Relaxed structures: SiGe

The amount of Al in strained SiGe was varied, by putting it in place of one Si atom (next to 4 Ge) in cells of 32, 16 and 8 atoms. In each cell the atoms and the lattice normal to the strained plane relaxed.

SiGe (Amm2), under -1.2% of biaxial strain in the (100) plane ({110} on the underlying cubic axes), relaxed in PBE (GPAW):
{"group": "Amm2", "cell": {"a": 3.997, "b": 7.839, "c": 11.082}, "sites": [["Ge", "2a", 0, 0, 0.2491], ["Ge", "2b", 0.5, 0, 0.6291], ["Ge", "4e", 0.5, 0.2469, 0.9977], ["Si", "2a", 0, 0, 0.7528], ["Si", "2b", 0.5, 0, 0.1254], ["Si", "4d", 0, 0.2468, 0.8741]]}

Al substituting for Si (next to 4 Ge) in SiGe (Amm2), under -1.2% of biaxial strain in the (100) plane ({110} on the underlying cubic axes), 6.25% Al, relaxed in PBE (GPAW):
{"group": "Cmm2", "cell": {"a": 8.016, "b": 15.678, "c": 11.082}, "sites": [["Al", "2b", 0, 0.5, 0.126], ["Ge", "2a", 0, 0, 0.6295], ["Ge", "2b", 0, 0.5, 0.6286], ["Ge", "4c", 0.25, 0.25, 0.748], ["Ge", "4d", 0.2462, 0, 0.2517], ["Ge", "4e", 0, 0.1223, 0.998], ["Ge", "4e", 0, 0.128, 0.5006], ["Ge", "4e", 0, 0.2495, 0.1272], ["Ge", "4e", 0, 0.374, 0.4961], ["Ge", "4e", 0, 0.375, 0.9953], ["Si", "2a", 0, 0, 0.1274], ["Si", "4c", 0.25, 0.25, 0.2522], ["Si", "4d", 0.2496, 0.5, 0.7536], ["Si", "4e", 0, 0.2519, 0.6257], ["Si", "8f", 0.2472, 0.1265, 0.3745], ["Si", "8f", 0.2499, 0.3757, 0.8734]]}

Al substituting for Si (next to 4 Ge) in SiGe (Amm2), under -1.2% of biaxial strain in the (100) plane ({110} on the underlying cubic axes), 12.5% Al, relaxed in PBE (GPAW):
16
Lattice="-4.5268 -6.3995 0 -6.7869 0 4.029 -6.7869 0 -4.029" pbc="T T T"
Al -12.486 -5.57 -2.015
Ge -10.161 -4.846 -2.015
Ge -10.201 -2.386 -2.015
Ge -7.868 -1.604 -2.015
Si -15.84 -5.617 0.014
Si -9.053 -5.617 -0.014
Ge -13.576 -4.8 0.032
Ge -6.789 -4.8 -0.032
Si -13.559 -2.392 0.014
Si -6.772 -2.392 -0.014
Si -11.333 -1.585 -0.002
Si -4.546 -1.585 0.002
Si -12.463 -5.587 2.015
Ge -10.171 -4.842 2.015
Ge -10.216 -2.375 2.015
Ge -7.875 -1.597 2.015

Al substituting for Si (next to 4 Ge) in SiGe (Amm2), under -1.2% of biaxial strain in the (100) plane ({110} on the underlying cubic axes), 25% Al, relaxed in PBE (GPAW):
8
Lattice="0 0 4.0628 -2.2601 6.3995 0 -6.7869 0 0" pbc="T T T"
Si -4.533 0.776 0
Ge -2.298 1.625 0
Si -2.242 4.016 0
Si -6.789 4.802 0
Al -1.186 0.839 2.031
Ge -5.621 1.541 2.031
Ge -5.67 4.011 2.031
Ge -3.325 4.787 2.031
